MoPt2SiGe2 (Pmc21)

The starting structure is a calculated one from the Open Quantum Materials Database.

How was it computed?
Our DFT code relaxed the cell in r2SCAN, with our DFT code's soft PAW datasets, plane waves to 500 eV, Gaussian smearing of 0.1 eV. That geometry also served for the hybrid HSE06 (our DFT code). A copy was also relaxed with PBEsol (our DFT code) and the machine-learned potential PET-OMAD-S.

Computing times, on virtual CPUs of a shared AMD EPYC server
Method | k-points | One run
r2SCAN (our DFT code) | 9×3×6 | 2.1 min on 1 CPU
r2SCAN (VASP) | 9×3×6 | not given
PBEsol (our DFT code) | 9×3×6 | 81 s on 1 CPU
mBEEF (VASP) | 9×3×6 | not given
r2SCAN+rVV10+SOC (our DFT code) | 9×3×6 | 2.5 min on 2 CPUs
HSE06 (our DFT code) | 9×3×6 | 1.8 min on 6 CPUs
HISS (our DFT code) | 9×3×6 | 1.9 min on 6 CPUs
PET-OMAD-S | n/a | under 1 s on 1 CPU
PBEsol+DMFT (w2dynamics) | 10×6×4 | not given
One run is the wall time to compute the 12-atom cell from scratch, at fixed geometry with those k-points, plus any analysis of its bands, orbitals and charges, which differs between methods. DMFT's k-points and times are for primitive cells, which can have fewer atoms, and one run covers its bands and all the iterations of its loop.

HSE06 tends to make a metal's bands too wide and its moments too large, so a GGA is often nearer to measurement. The density of states is a broadened average over interpolated bands, and can be 20% or more from the value at the Fermi level itself.

Where are the atoms?
Orthorhombic, Pmc21 (No. 26), with a = 3.546 Å, b = 9.415 Å, c = 5.589 Å
Si 2b (1/2, 0.063, 0.674)
Ge 2a (0, 0.622, 0.334), 2b (1/2, 0.274, 0.188)
Mo 2a (0, 0.102, 0.001)
Pt 2a (0, 0.205, 0.505), 2b (1/2, 0.537, 0.003)

What does the calculation predict?
Formation energy (eV/atom): r2SCAN gives −0.470, PBEsol gives −0.522, PET-OMAD-S gives −0.516
Volume per atom (Å³): r2SCAN gives 15.55, PBEsol gives 15.33, PET-OMAD-S gives 15.32
Bulk modulus (GPa): PBEsol gives 193, PET-OMAD-S gives 182
Density of states within 0.4 eV of E_F (states/eV per atom): r2SCAN gives 0.23, HSE06 gives 0.18, PBEsol gives 0.24
Shear modulus (GPa): PBEsol gives 86, PET-OMAD-S gives 81
Debye temperature from elasticity (K): PBEsol gives 361, PET-OMAD-S gives 349
Highest phonon at Γ (cm⁻¹): PBEsol gives 392, PET-OMAD-S gives 391

It has no band gap in r2SCAN, and the states at the Fermi level are mainly Mo d and Pt d. It has none in HSE06 or HISS either. Dynamical mean-field theory (PBEsol+DMFT in w2dynamics; U = 3.2 eV and J = 0.53 eV on Mo d) describes the paramagnet at 600 K. Such results depend on U and J. The paramagnet is a Fermi liquid. It has a mass enhancement of 1.0 and no large unscreened d moment.

What is known of its stability?
At 0 K, PBEsol finds no imaginary vibration at the zone centre.